Triclinic Mn2TiVO6 from first principles

The starting structure is that of MnVO3 (P21/m), with the V on one of its sites replaced by Ti.

Method
VASP relaxed the atoms and the lattice in PBE+U, with PBE PAW potentials (O, Ti_pv, V_pv, Mn_pv), a 520 eV cutoff, Gaussian smearing of 0.05 eV, U = 3.25 eV on V d, U = 3.9 eV on Mn d and 5×3×4 k-points along the computed cell's own vectors. r2SCAN was run once at that geometry, with no U, from the same starting spins. The spins are collinear and spin–orbit coupling is left out, so no moment has an orbital part. An atom's moment is the part within a sphere round it, so the atoms' moments needn't add up to the cell's. In a test, such moments on V to Ni lay typically 0.2 to 0.4 μB from measured ordered moments. In a test, a search of spin orders like the one below ended with antiparallel spins for three in four known antiferromagnets, and with parallel ones for seven in eight ferromagnets.

Computing times, on virtual CPUs of a shared Intel Xeon server
Method | k-points | Work | Runs | Total CPU time
PBE+U (VASP) | 5×3×4 | 1 cell of 20 atoms, relaxed | 6 | 4.2 h
r2SCAN (VASP) | 5×3×4 | 1 cell of 20 atoms, fixed geometry | 1 | 68 min
A total includes any relaxation, mostly from another method's geometry, and further runs for band edges, spin states, other properties or references, whose cells and meshes can differ.

The relaxed crystal lies within 0.1 Å of the higher symmetry P21/m. In a test of crystals so near a higher symmetry, about one in twenty had stopped over 1 meV per atom short of its minimum. The PBE+U formation energy is against the pure elements, each relaxed by the same method but with no U on V or Mn. It includes the fitted corrections of Wang et al. (2021) that the Materials Project uses: −0.687 eV for each O, −1.700 eV for each V and −1.668 eV for each Mn. In a test on known compounds, such values lay typically 0.05 eV per atom from measured enthalpies, and over 0.18 in one case of ten. It doesn't show whether the crystal is stable against other compounds.

Structure
The crystal is triclinic, P-1 (No. 2), with a = 5.201 Å, b = 5.355 Å, c = 7.573 Å, α = 89.8°, β = 89.9°, γ = 89.0°. These and the sites are of the conventional cell, and the computed one has 20 atoms.

Element | Site | Position | Spin moment in PBE+U (μB) | Spin moment in r2SCAN (μB)
O | 2i | 0.8868, 0.0485, 0.2503 | 0.00 | 0.00
O | 2i | 0.6111, 0.5419, 0.2498 | 0.00 | 0.00
O | 2i | 0.3119, 0.1988, 0.0588 | 0.01 | 0.01
O | 2i | 0.1851, 0.7010, 0.4407 | −0.03 | −0.04
O | 2i | 0.3110, 0.1988, 0.4422 | 0.00 | 0.00
O | 2i | 0.1835, 0.7005, 0.0589 | 0.02 | 0.03
Ti | 1e | 1/2, 1/2, 0 | 0.00 | −0.01
Ti | 1h | 1/2, 1/2, 1/2 | 0.02 | 0.04
V | 1b | 0, 0, 1/2 | 0.97 | 0.94
V | 1a | 0, 0, 0 | −1.02 | −1.02
Mn | 2i | 0.5064, 0.0468, 0.7497 | 4.60 | 4.49
Mn | 2i | 0.0160, 0.4427, 0.2500 | −4.60 | −4.49

Results
Property | Method and value
Net spin moment of the 20-atom cell | PBE+U gives 0.00 μB, r2SCAN gives 0.00 μB
Formation energy | PBE+U gives −2.587 eV/atom
Volume | PBE+U gives 10.54 Å³ per atom

In PBE+U the state given has antiparallel spins that cancel, and a gap at the computed k-points. Its spins started with sizes of 3 μB on V and 5 μB on Mn. The crystal was first relaxed from a start with parallel spins, and two other patterns of signs were then tried at that geometry. The lower lay 11 meV per atom of Mn or V below the first state, so it was relaxed in its turn and is the one given. The first had parallel spins, with a net moment of 22.00 μB for this cell. An order that wasn't tried may lie lower. The relaxation kept the symmetry of the atoms and their starting spins. Any distortions of under 0.02 Å were then averaged out. The crystal started in the space group P21/m and ended in P-1. That change may belong to this one state at 0 K, and need not be seen in a sample.